Relaxed structures: BaMnS2O8

In BaMnS2O8, every Mn atom was replaced by Cr, Co or Cd. Each began in the structure of BaMnS2O8, and the atoms and the lattice relaxed within its symmetry.

BaMnS2O8 (R-3), spin-polarized, relaxed in PBEsol (VASP):
{"group": "R-3", "cell": {"a": 4.923, "c": 22.046}, "sites": [["Ba", "3a", 0, 0, 0], ["Mn", "3b", 0, 0, 0.5], ["O", "6c", 0, 0, 0.3138], ["O", "18f", 0.0094, 0.7174, 0.2253], ["S", "6c", 0, 0, 0.246]]}

BaCrS2O8 (R-3), spin-polarized, unstable to distortion according to a learned potential, relaxed in PBEsol (VASP):
{"group": "R-3", "cell": {"a": 4.901, "c": 21.993}, "sites": [["Ba", "3a", 0, 0, 0], ["Cr", "3b", 0, 0, 0.5], ["O", "6c", 0, 0, 0.313], ["O", "18f", 0.0114, 0.7169, 0.2245], ["S", "6c", 0, 0, 0.2451]]}

BaCoS2O8 (R-3), spin-polarized, relaxed in PBEsol (VASP):
{"group": "R-3", "cell": {"a": 4.858, "c": 21.807}, "sites": [["Ba", "3a", 0, 0, 0], ["Co", "3b", 0, 0, 0.5], ["O", "6c", 0, 0, 0.3114], ["O", "18f", 0.0164, 0.7164, 0.2226], ["S", "6c", 0, 0, 0.2429]]}

BaCdS2O8 (R-3), relaxed in PBEsol (VASP):
{"group": "R-3", "cell": {"a": 4.983, "c": 22.37}, "sites": [["Ba", "3a", 0, 0, 0], ["Cd", "3b", 0, 0, 0.5], ["O", "6c", 0, 0, 0.3157], ["O", "18f", 0.0104, 0.2889, 0.7715], ["S", "6c", 0, 0, 0.2491]]}

BaCdS2O8 (R-3), held on the lattice of BaMnS2O8, relaxed in r2SCAN (VASP):
{"group": "R-3", "cell": {"a": 4.949, "c": 22.127}, "sites": [["Ba", "3a", 0, 0, 0], ["Cd", "3b", 0, 0, 0.5], ["O", "6c", 0, 0, 0.316], ["O", "18f", 0.0142, 0.7241, 0.7716], ["S", "6c", 0, 0, 0.2492]]}

BaCdS2O8 (R-3), held on the lattice of BaMnS2O8, relaxed in PBEsol (VASP):
{"group": "R-3", "cell": {"a": 4.923, "c": 22.046}, "sites": [["Ba", "3a", 0, 0, 0], ["Cd", "3b", 0, 0, 0.5], ["O", "6c", 0, 0, 0.3171], ["O", "18f", 0.0163, 0.2946, 0.7714], ["S", "6c", 0, 0, 0.2496]]}
